Relaxed structures: Ge5SiN8

In Ge5SiN8, every Si atom was replaced by Sn or Hf. Each began in the structure of Ge5SiN8, and the atoms and the lattice relaxed within its symmetry.

Ge5SnN8 (Pm), relaxed in PBEsol (GPAW):
{"group": "Pm", "cell": {"a": 8.129, "b": 3.148, "c": 8.224, "beta": 119.13}, "sites": [["Ge", "1a", 0.4046, 0, 0.1664], ["Ge", "1a", 0.7572, 0, 0.5809], ["Ge", "1a", 0.8398, 0, 0.2494], ["Ge", "1b", 0.1606, 0.5, 0.762], ["Ge", "1b", 0.236, 0.5, 0.4064], ["N", "1a", 0.0205, 0, 0.704], ["N", "1a", 0.2959, 0, 0.3225], ["N", "1a", 0.6623, 0, 0.3265], ["N", "1a", 0.7111, 0, 0.9961], ["N", "1b", 0.3196, 0.5, 0.6602], ["N", "1b", 0.3359, 0.5, 0.0213], ["N", "1b", 0.6807, 0.5, 0.6416], ["N", "1b", 0.9787, 0.5, 0.325], ["Sn", "1b", 0.5972, 0.5, 0.8375]]}

Ge5HfN8 (Pm), relaxed in PBEsol (GPAW):
{"group": "Pm", "cell": {"a": 8.1, "b": 3.147, "c": 8.176, "beta": 117.4}, "sites": [["Ge", "1a", 0.1664, 0, 0.4173], ["Ge", "1a", 0.2479, 0, 0.8406], ["Ge", "1a", 0.5901, 0, 0.7625], ["Ge", "1b", 0.3968, 0.5, 0.2298], ["Ge", "1b", 0.7611, 0.5, 0.1593], ["Hf", "1b", 0.8395, 0.5, 0.5816], ["N", "1a", 0.3145, 0, 0.2956], ["N", "1a", 0.3337, 0, 0.6674], ["N", "1a", 0.7127, 0, 0.0217], ["N", "1a", 0.9991, 0, 0.6886], ["N", "1b", 0.0159, 0.5, 0.3552], ["N", "1b", 0.3121, 0.5, 0.9766], ["N", "1b", 0.6493, 0.5, 0.3103], ["N", "1b", 0.6611, 0.5, 0.6938]]}
